Relaxed structures: ZrTiPt2Si2

Biaxial strain was applied to ZrTiPt2Si2 in the (100) plane. Positive strain is tensile. Indices refer to the conventional cell of the ordered crystal (P-4m2). On the cubic axes of the simpler crystal in which Ti and Zr aren't told apart, (100) is of the type {110}. The atoms and the rest of the lattice relaxed, so that the only stress is the imposed one.

ZrTiPt2Si2 (P-4m2), relaxed in MS1 (VASP):
{"group": "P-4m2", "cell": {"a": 4.228, "c": 5.976}, "sites": [["Pt", "2g", 0, 0.5, 0.7618], ["Si", "1a", 0, 0, 0], ["Si", "1c", 0.5, 0.5, 0.5], ["Ti", "1b", 0.5, 0.5, 0], ["Zr", "1d", 0, 0, 0.5]]}

ZrTiPt2Si2 (P-4m2), relaxed in r2SCAN+D3(BJ) (our DFT code):
{"group": "P-4m2", "cell": {"a": 4.216, "c": 5.969}, "sites": [["Pt", "2g", 0, 0.5, 0.7628], ["Si", "1a", 0, 0, 0], ["Si", "1c", 0.5, 0.5, 0.5], ["Ti", "1b", 0.5, 0.5, 0], ["Zr", "1d", 0, 0, 0.5]]}

ZrTiPt2Si2 (P-4m2), -0.8% biaxial strain in the (100) plane, relaxed in r2SCAN (our DFT code):
{"group": "Pmm2", "cell": {"a": 4.201, "b": 4.263, "c": 5.947}, "sites": [["Pt", "1b", 0, 0.5, 0.7622], ["Pt", "1c", 0.5, 0, 0.2366], ["Si", "1a", 0, 0, 0.9991], ["Si", "1d", 0.5, 0.5, 0.499], ["Ti", "1d", 0.5, 0.5, 0.0016], ["Zr", "1a", 0, 0, 0.5015]]}

ZrTiPt2Si2 (P-4m2), -0.8% biaxial strain in the (100) plane, relaxed in PBEsol (our DFT code):
{"group": "Pmm2", "cell": {"a": 4.178, "b": 4.241, "c": 5.917}, "sites": [["Pt", "1b", 0, 0.5, 0.7619], ["Pt", "1c", 0.5, 0, 0.2369], ["Si", "1a", 0, 0, 0.999], ["Si", "1d", 0.5, 0.5, 0.4988], ["Ti", "1d", 0.5, 0.5, 0.0017], ["Zr", "1a", 0, 0, 0.5017]]}

ZrTiPt2Si2 (P-4m2), -0.8% biaxial strain in the (100) plane, relaxed in MS1 (VASP):
{"group": "Pmm2", "cell": {"a": 4.194, "b": 4.257, "c": 5.929}, "sites": [["Pt", "1b", 0, 0.5, 0.7611], ["Pt", "1c", 0.5, 0, 0.2374], ["Si", "1a", 0, 0, 0.9986], ["Si", "1d", 0.5, 0.5, 0.4991], ["Ti", "1d", 0.5, 0.5, 0.0024], ["Zr", "1a", 0, 0, 0.5013]]}

ZrTiPt2Si2 (P-4m2), -0.8% biaxial strain in the (100) plane, relaxed in r2SCAN+D3(BJ) (our DFT code):
{"group": "Pmm2", "cell": {"a": 4.182, "b": 4.244, "c": 5.921}, "sites": [["Pt", "1b", 0, 0.5, 0.7623], ["Pt", "1c", 0.5, 0, 0.2365], ["Si", "1a", 0, 0, 0.9991], ["Si", "1d", 0.5, 0.5, 0.4989], ["Ti", "1d", 0.5, 0.5, 0.0016], ["Zr", "1a", 0, 0, 0.5016]]}

ZrTiPt2Si2 (P-4m2), -1.6% biaxial strain in the (100) plane, relaxed in r2SCAN (our DFT code):
{"group": "Pmm2", "cell": {"a": 4.167, "b": 4.291, "c": 5.899}, "sites": [["Pt", "1b", 0, 0.5, 0.7616], ["Pt", "1c", 0.5, 0, 0.2359], ["Si", "1a", 0, 0, 0.9983], ["Si", "1d", 0.5, 0.5, 0.498], ["Ti", "1d", 0.5, 0.5, 0.0032], ["Zr", "1a", 0, 0, 0.5031]]}

ZrTiPt2Si2 (P-4m2), -1.6% biaxial strain in the (100) plane, relaxed in PBEsol (our DFT code):
{"group": "Pmm2", "cell": {"a": 4.145, "b": 4.27, "c": 5.869}, "sites": [["Pt", "1b", 0, 0.5, 0.7614], ["Pt", "1c", 0.5, 0, 0.2363], ["Si", "1a", 0, 0, 0.998], ["Si", "1d", 0.5, 0.5, 0.4977], ["Ti", "1d", 0.5, 0.5, 0.0034], ["Zr", "1a", 0, 0, 0.5033]]}

ZrTiPt2Si2 (P-4m2), -1.6% biaxial strain in the (100) plane, relaxed in MS1 (VASP):
{"group": "Pmm2", "cell": {"a": 4.16, "b": 4.286, "c": 5.881}, "sites": [["Pt", "1b", 0, 0.5, 0.7606], ["Pt", "1c", 0.5, 0, 0.2366], ["Si", "1a", 0, 0, 0.9978], ["Si", "1d", 0.5, 0.5, 0.4981], ["Ti", "1d", 0.5, 0.5, 0.0039], ["Zr", "1a", 0, 0, 0.5029]]}

ZrTiPt2Si2 (P-4m2), -1.6% biaxial strain in the (100) plane, relaxed in r2SCAN+D3(BJ) (our DFT code):
{"group": "Pmm2", "cell": {"a": 4.149, "b": 4.273, "c": 5.874}, "sites": [["Pt", "1b", 0, 0.5, 0.7617], ["Pt", "1c", 0.5, 0, 0.2359], ["Si", "1a", 0, 0, 0.9981], ["Si", "1d", 0.5, 0.5, 0.4979], ["Ti", "1d", 0.5, 0.5, 0.0033], ["Zr", "1a", 0, 0, 0.5032]]}

ZrTiPt2Si2 (P-4m2), -2.4% biaxial strain in the (100) plane, relaxed in r2SCAN (our DFT code):
{"group": "Pmm2", "cell": {"a": 4.133, "b": 4.32, "c": 5.851}, "sites": [["Pt", "1b", 0, 0.5, 0.761], ["Pt", "1c", 0.5, 0, 0.2352], ["Si", "1a", 0, 0, 0.9974], ["Si", "1d", 0.5, 0.5, 0.497], ["Ti", "1d", 0.5, 0.5, 0.0048], ["Zr", "1a", 0, 0, 0.5046]]}

ZrTiPt2Si2 (P-4m2), -2.4% biaxial strain in the (100) plane, relaxed in PBEsol (our DFT code):
{"group": "Pmm2", "cell": {"a": 4.111, "b": 4.3, "c": 5.822}, "sites": [["Pt", "1b", 0, 0.5, 0.7608], ["Pt", "1c", 0.5, 0, 0.2356], ["Si", "1a", 0, 0, 0.997], ["Si", "1d", 0.5, 0.5, 0.4965], ["Ti", "1d", 0.5, 0.5, 0.0051], ["Zr", "1a", 0, 0, 0.505]]}

ZrTiPt2Si2 (P-4m2), -2.4% biaxial strain in the (100) plane, relaxed in MS1 (VASP):
{"group": "Pmm2", "cell": {"a": 4.126, "b": 4.313, "c": 5.833}, "sites": [["Pt", "1b", 0, 0.5, 0.76], ["Pt", "1c", 0.5, 0, 0.236], ["Si", "1a", 0, 0, 0.9976], ["Si", "1d", 0.5, 0.5, 0.4969], ["Ti", "1d", 0.5, 0.5, 0.0045], ["Zr", "1a", 0, 0, 0.5049]]}

ZrTiPt2Si2 (P-4m2), -2.4% biaxial strain in the (100) plane, relaxed in r2SCAN+D3(BJ) (our DFT code):
{"group": "Pmm2", "cell": {"a": 4.115, "b": 4.301, "c": 5.826}, "sites": [["Pt", "1b", 0, 0.5, 0.7611], ["Pt", "1c", 0.5, 0, 0.2352], ["Si", "1a", 0, 0, 0.9972], ["Si", "1d", 0.5, 0.5, 0.4968], ["Ti", "1d", 0.5, 0.5, 0.0049], ["Zr", "1a", 0, 0, 0.5047]]}

ZrTiPt2Si2 (P-4m2), -2.4% biaxial strain in the (100) plane, other dimensions held, relaxed in r2SCAN (our DFT code):
{"group": "Pmm2", "cell": {"a": 4.133, "b": 4.235, "c": 5.851}, "sites": [["Pt", "1b", 0, 0.5, 0.7621], ["Pt", "1c", 0.5, 0, 0.236], ["Si", "1a", 0, 0, 0.9983], ["Si", "1d", 0.5, 0.5, 0.4981], ["Ti", "1d", 0.5, 0.5, 0.0028], ["Zr", "1a", 0, 0, 0.5027]]}

ZrTiPt2Si2 (P-4m2), -2.4% biaxial strain in the (100) plane, other dimensions held, relaxed in PBEsol (our DFT code):
{"group": "Pmm2", "cell": {"a": 4.111, "b": 4.212, "c": 5.822}, "sites": [["Pt", "1b", 0, 0.5, 0.7619], ["Pt", "1c", 0.5, 0, 0.2364], ["Si", "1a", 0, 0, 0.9981], ["Si", "1d", 0.5, 0.5, 0.4978], ["Ti", "1d", 0.5, 0.5, 0.0029], ["Zr", "1a", 0, 0, 0.5028]]}

ZrTiPt2Si2 (P-4m2), -2.4% biaxial strain in the (100) plane, other dimensions held, relaxed in MS1 (VASP):
{"group": "Pmm2", "cell": {"a": 4.126, "b": 4.227, "c": 5.833}, "sites": [["Pt", "1b", 0, 0.5, 0.7612], ["Pt", "1c", 0.5, 0, 0.2369], ["Si", "1a", 0, 0, 0.9984], ["Si", "1d", 0.5, 0.5, 0.498], ["Ti", "1d", 0.5, 0.5, 0.0027], ["Zr", "1a", 0, 0, 0.5028]]}

ZrTiPt2Si2 (P-4m2), -2.4% biaxial strain in the (100) plane, other dimensions held, relaxed in r2SCAN+D3(BJ) (our DFT code):
{"group": "Pmm2", "cell": {"a": 4.115, "b": 4.216, "c": 5.826}, "sites": [["Pt", "1b", 0, 0.5, 0.7621], ["Pt", "1c", 0.5, 0, 0.236], ["Si", "1a", 0, 0, 0.9983], ["Si", "1d", 0.5, 0.5, 0.498], ["Ti", "1d", 0.5, 0.5, 0.0029], ["Zr", "1a", 0, 0, 0.5027]]}
